Relaxed structures: In4PBi3

A uniaxial stress strained In4PBi3 along [010]. Positive strain is tensile. Indices refer to the conventional cell of the ordered crystal (Amm2). The atoms and the rest of the lattice relaxed, so that the only stress is the imposed one.

In4PBi3 (Amm2), -0.5% uniaxial strain along [010], relaxed in LDA (GPAW):
{"group": "Amm2", "cell": {"a": 4.394, "b": 10.815, "c": 8.845}, "sites": [["Bi", "2a", 0, 0, 0.9267], ["Bi", "4e", 0.5, 0.22, 0.0573], ["In", "2b", 0.5, 0, 0.2619], ["In", "2b", 0.5, 0, 0.6608], ["In", "4d", 0, 0.2291, 0.3008], ["P", "2a", 0, 0, 0.4343]]}

In4PBi3 (Amm2), +0.5% uniaxial strain along [010], relaxed in LDA (GPAW):
{"group": "Amm2", "cell": {"a": 4.357, "b": 10.924, "c": 8.834}, "sites": [["Bi", "2a", 0, 0, 0.9242], ["Bi", "4e", 0.5, 0.2216, 0.0591], ["In", "2b", 0.5, 0, 0.2572], ["In", "2b", 0.5, 0, 0.6586], ["In", "4d", 0, 0.2293, 0.3043], ["P", "2a", 0, 0, 0.4332]]}

In4PBi3 (Amm2), +1% uniaxial strain along [010], relaxed in LDA (GPAW) (doubtful):
{"group": "Amm2", "cell": {"a": 4.341, "b": 10.978, "c": 8.826}, "sites": [["Bi", "2a", 0, 0, 0.9231], ["Bi", "4e", 0.5, 0.2224, 0.06], ["In", "2b", 0.5, 0, 0.2548], ["In", "2b", 0.5, 0, 0.6576], ["In", "4d", 0, 0.2294, 0.306], ["P", "2a", 0, 0, 0.4324]]}

In4PBi3 (Amm2), +1% uniaxial strain along [010], other dimensions held, relaxed in LDA (GPAW):
{"group": "Amm2", "cell": {"a": 4.376, "b": 10.978, "c": 8.84}, "sites": [["Bi", "2a", 0, 0, 0.924], ["Bi", "4e", 0.5, 0.2207, 0.0594], ["In", "2b", 0.5, 0, 0.2573], ["In", "2b", 0.5, 0, 0.6578], ["In", "4d", 0, 0.229, 0.3049], ["P", "2a", 0, 0, 0.4323]]}
